Relaxed structures: GeSe

In GeSe, a fraction x of the Se atoms was replaced by S. Every composition used one cell of 12 atoms with 6 of these sites, and the atoms and the lattice relaxed.

Ge3Se2S (P-1), relaxed in rVV10 (our DFT code) (doubtful: it relaxed to a cell whose proportions differ from the given one's by over 8%):
{"group": "P-1", "cell": {"a": 6.582, "b": 6.582, "c": 8.136, "alpha": 74.47, "beta": 82.11, "gamma": 60.01}, "sites": [["Ge", "2i", 0.1597, 0.2877, 0.64], ["Ge", "2i", 0.1678, 0.0396, 0.36], ["Ge", "2i", 0.4945, 0.3852, 0.3606], ["S", "2i", 0.1678, 0.7641, 0.205], ["Se", "2i", 0.1651, 0.5644, 0.8152], ["Se", "2i", 0.4975, 0.8961, 0.8158]]}

Ge2SeS (Cm), relaxed in r2SCAN+rVV10 (our DFT code):
{"group": "Cm", "cell": {"a": 6.376, "b": 11.044, "c": 7.957, "beta": 105.13}, "sites": [["Ge", "2a", 0.1191, 0, 0.3702], ["Ge", "2a", 0.369, 0.5, 0.6263], ["Ge", "4b", 0.1272, 0.3306, 0.3703], ["Ge", "4b", 0.3769, 0.1639, 0.6259], ["S", "2a", 0.0928, 0.5, 0.7833], ["S", "4b", 0.4064, 0.3335, 0.2137], ["Se", "2a", 0.4013, 0, 0.1939], ["Se", "4b", 0.0984, 0.1671, 0.8033]]}

Ge2SeS (Cm), relaxed in rVV10 (our DFT code) (doubtful: it relaxed to a cell whose proportions differ from the given one's by over 8%):
{"group": "Cm", "cell": {"a": 6.535, "b": 11.32, "c": 8.096, "beta": 105.3}, "sites": [["Ge", "2a", 0.127, 0, 0.3604], ["Ge", "2a", 0.3859, 0.5, 0.6435], ["Ge", "4b", 0.1185, 0.3364, 0.3609], ["Ge", "4b", 0.3771, 0.1697, 0.6431], ["S", "2a", 0.4022, 0, 0.2031], ["S", "4b", 0.0986, 0.1666, 0.7997], ["Se", "2a", 0.1031, 0.5, 0.8199], ["Se", "4b", 0.3968, 0.3327, 0.1828]]}

Ge2SeS (Cm), relaxed in LDA (CP2K):
{"group": "Cm", "cell": {"a": 6.308, "b": 10.953, "c": 7.608, "beta": 105.78}, "sites": [["Ge", "2a", 0.1294, 0, 0.3706], ["Ge", "2a", 0.3816, 0.5, 0.6329], ["Ge", "4b", 0.1223, 0.3361, 0.3712], ["Ge", "4b", 0.3741, 0.1695, 0.6328], ["S", "2a", 0.4038, 0, 0.2071], ["S", "4b", 0.0973, 0.1665, 0.7966], ["Se", "2a", 0.1028, 0.5, 0.8185], ["Se", "4b", 0.3975, 0.3327, 0.1849]]}

Ge6SeS5 (Cm), relaxed in rVV10 (our DFT code) (doubtful: it relaxed to a cell whose proportions differ from the given one's by over 8%):
{"group": "Cm", "cell": {"a": 6.439, "b": 11.154, "c": 8.032, "beta": 105.51}, "sites": [["Ge", "2a", 0.1179, 0, 0.3539], ["Ge", "2a", 0.3861, 0.5, 0.6422], ["Ge", "4b", 0.118, 0.3334, 0.3539], ["Ge", "4b", 0.378, 0.1694, 0.6422], ["S", "2a", 0.3968, 0, 0.1934], ["S", "4b", 0.1011, 0.1668, 0.803], ["S", "4b", 0.3984, 0.3328, 0.1939], ["Se", "2a", 0.108, 0.5, 0.8245]]}
